Computed properties of Mn4Co2GaSi (P-4m2)

Mn4Co2GaSi was derived from Mn2CoGe (F-43m) by replacing 50% of the Ge by Si in an ordered pattern, then replacing Ge by Ga.

How was it computed?
The geometry is from PBEsol (VASP, 500 eV cutoff) under symmetry constraints. Single-point runs followed with r2SCAN (GPAW). Values from the machine-learned potential PET-OMat-S follow a separate relaxation.

Computing times, on virtual CPUs of a shared Intel Xeon server
Method | k-points | One run
PBEsol (VASP) | 9×9×7 | not given
r2SCAN (GPAW) | 9×9×7 | 11 min on 8 CPUs
PET-OMat-S | n/a | under 1 s on 1 CPU
PBEsol+DMFT (w2dynamics) | 12×12×8 | not given
One run is the wall time to compute the 8-atom cell from scratch, at fixed geometry with those k-points, plus any analysis of its bands, orbitals and charges, which differs between methods. DMFT's k-points and times are for primitive cells, which can have fewer atoms, and one run covers its bands and all the iterations of its loop.

The formation energy's elemental references include antiferromagnetic fcc Mn. The density of states is a broadened average over interpolated bands, and can be 20% or more from the value at the Fermi level itself. The spins were started parallel, and another order may lie lower.

Where are the atoms?
The crystal is tetragonal (P-4m2). Its primitive cell in extended XYZ format, in Å:
8
Lattice="0 -2.7934 2.7934 0 -2.7934 -2.7934 5.6308 0 0" pbc="T T T"
Mn 0.051 0 0
Mn 2.764 -2.793 0
Mn 4.223 -1.397 -1.397
Mn 1.408 -1.397 1.397
Co 2.773 0 0
Co 0.042 -2.793 0
Si 1.408 -1.397 -1.397
Ga 4.223 -1.397 1.397

What is known of its stability?
At 0 K, PET-OMat-S finds no imaginary vibration in a supercell of 64 atoms.

What does the calculation predict?
Formation energy (eV/atom): PET-OMat-S gives −0.280
Spin moment per atom (μB): r2SCAN gives 1.63
Volume per atom (Å³): PET-OMat-S gives 11.51
Bulk modulus (GPa): PET-OMat-S gives 185
Density of states at E_F (states/eV per atom): r2SCAN gives 0.83

Dynamical mean-field theory (PBEsol+DMFT in w2dynamics; U = 7.3 eV and J = 0.88 eV on Co d; U = 6 eV and J = 0.76 eV on Mn d) describes the paramagnet at 600 K. Such results depend on U and J. The paramagnet is a bad metal, in which d electrons of Mn scatter too strongly to form quasiparticles, so it has no mass enhancement. It has unscreened d moments of up to 2.7 μB.